Relaxed structures: Zr2TaMoC4

Biaxial strain was applied to Zr2TaMoC4 in the (100) plane. Positive strain is tensile. Indices refer to the conventional cell of the ordered crystal (C2/m). On the hexagonal axes of the simpler crystal in which Mo and Ta aren't told apart, (100) is of the type {0001}. The atoms and the rest of the lattice relaxed, so that the only stress is the imposed one.

Zr2TaMoC4 (C2/m), relaxed in PBE (VASP):
{"group": "C2/m", "cell": {"a": 10.714, "b": 3.213, "c": 5.571, "beta": 99.91}, "sites": [["C", "4i", 0.1177, 0, 0.3734], ["C", "4i", 0.118, 0.5, 0.8735], ["Mo", "2d", 0, 0.5, 0.5], ["Ta", "2a", 0, 0, 0], ["Zr", "4i", 0.2498, 0, 0.7489]]}

Zr2TaMoC4 (C2/m), -3% biaxial strain in the (100) plane, relaxed in r2SCAN (VASP):
{"group": "C2/m", "cell": {"a": 10.894, "b": 3.114, "c": 5.401, "beta": 99.46}, "sites": [["C", "4i", 0.1176, 0, 0.3737], ["C", "4i", 0.1181, 0.5, 0.8734], ["Mo", "2d", 0, 0.5, 0.5], ["Ta", "2a", 0, 0, 0], ["Zr", "4i", 0.25, 0.5, 0.2505]]}

Zr2TaMoC4 (C2/m), -3% biaxial strain in the (100) plane, relaxed in PBE (VASP):
{"group": "C2/m", "cell": {"a": 10.912, "b": 3.117, "c": 5.404, "beta": 99.46}, "sites": [["C", "4i", 0.1175, 0, 0.3742], ["C", "4i", 0.1183, 0.5, 0.8727], ["Mo", "2d", 0, 0.5, 0.5], ["Ta", "2a", 0, 0, 0], ["Zr", "4i", 0.2498, 0.5, 0.2504]]}

Zr2TaMoC4 (C2/m), -1.5% biaxial strain in the (100) plane, relaxed in r2SCAN (VASP):
{"group": "C2/m", "cell": {"a": 10.797, "b": 3.162, "c": 5.485, "beta": 99.68}, "sites": [["C", "4i", 0.1177, 0, 0.3733], ["C", "4i", 0.118, 0.5, 0.8738], ["Mo", "2d", 0, 0.5, 0.5], ["Ta", "2a", 0, 0, 0], ["Zr", "4i", 0.2498, 0, 0.7491]]}

Zr2TaMoC4 (C2/m), -1.5% biaxial strain in the (100) plane, relaxed in PBE (VASP):
{"group": "C2/m", "cell": {"a": 10.811, "b": 3.165, "c": 5.487, "beta": 99.69}, "sites": [["C", "4i", 0.1176, 0, 0.3738], ["C", "4i", 0.1181, 0.5, 0.8731], ["Mo", "2d", 0, 0.5, 0.5], ["Ta", "2a", 0, 0, 0], ["Zr", "4i", 0.25, 0, 0.7493]]}

Zr2TaMoC4 (C2/m), +1.5% biaxial strain in the (100) plane, relaxed in r2SCAN (VASP):
{"group": "C2/m", "cell": {"a": 10.612, "b": 3.259, "c": 5.652, "beta": 100.14}, "sites": [["C", "4i", 0.1177, 0.5, 0.8747], ["C", "4i", 0.1178, 0, 0.3725], ["Mo", "2d", 0, 0.5, 0.5], ["Ta", "2a", 0, 0, 0], ["Zr", "4i", 0.2495, 0, 0.7482]]}

Zr2TaMoC4 (C2/m), +1.5% biaxial strain in the (100) plane, relaxed in PBE (VASP):
{"group": "C2/m", "cell": {"a": 10.618, "b": 3.261, "c": 5.654, "beta": 100.15}, "sites": [["C", "4i", 0.1177, 0, 0.373], ["C", "4i", 0.1178, 0.5, 0.8738], ["Mo", "2d", 0, 0.5, 0.5], ["Ta", "2a", 0, 0, 0], ["Zr", "4i", 0.2496, 0, 0.7484]]}

Zr2TaMoC4 (C2/m), +3% biaxial strain in the (100) plane, relaxed in r2SCAN (VASP):
{"group": "C2/m", "cell": {"a": 10.522, "b": 3.307, "c": 5.735, "beta": 100.37}, "sites": [["C", "4i", 0.1175, 0.5, 0.8751], ["C", "4i", 0.1178, 0, 0.372], ["Mo", "2d", 0, 0.5, 0.5], ["Ta", "2a", 0, 0, 0], ["Zr", "4i", 0.2492, 0, 0.7476]]}

Zr2TaMoC4 (C2/m), +3% biaxial strain in the (100) plane, relaxed in PBE (VASP):
{"group": "C2/m", "cell": {"a": 10.523, "b": 3.309, "c": 5.738, "beta": 100.39}, "sites": [["C", "4i", 0.1175, 0.5, 0.8741], ["C", "4i", 0.1176, 0, 0.3725], ["Mo", "2d", 0, 0.5, 0.5], ["Ta", "2a", 0, 0, 0], ["Zr", "4i", 0.2494, 0, 0.7479]]}

Zr2TaMoC4 (C2/m), +3% biaxial strain in the (100) plane, other dimensions held, relaxed in r2SCAN (VASP):
{"group": "C2/m", "cell": {"a": 10.713, "b": 3.307, "c": 5.735, "beta": 100.2}, "sites": [["C", "4i", 0.1174, 0.5, 0.8753], ["C", "4i", 0.1178, 0, 0.372], ["Mo", "2d", 0, 0.5, 0.5], ["Ta", "2a", 0, 0, 0], ["Zr", "4i", 0.2493, 0, 0.7479]]}

Zr2TaMoC4 (C2/m), +3% biaxial strain in the (100) plane, other dimensions held, relaxed in PBE (VASP):
{"group": "C2/m", "cell": {"a": 10.724, "b": 3.309, "c": 5.738, "beta": 100.21}, "sites": [["C", "4i", 0.1175, 0.5, 0.8743], ["C", "4i", 0.1176, 0, 0.3726], ["Mo", "2d", 0, 0.5, 0.5], ["Ta", "2a", 0, 0, 0], ["Zr", "4i", 0.2494, 0, 0.7482]]}
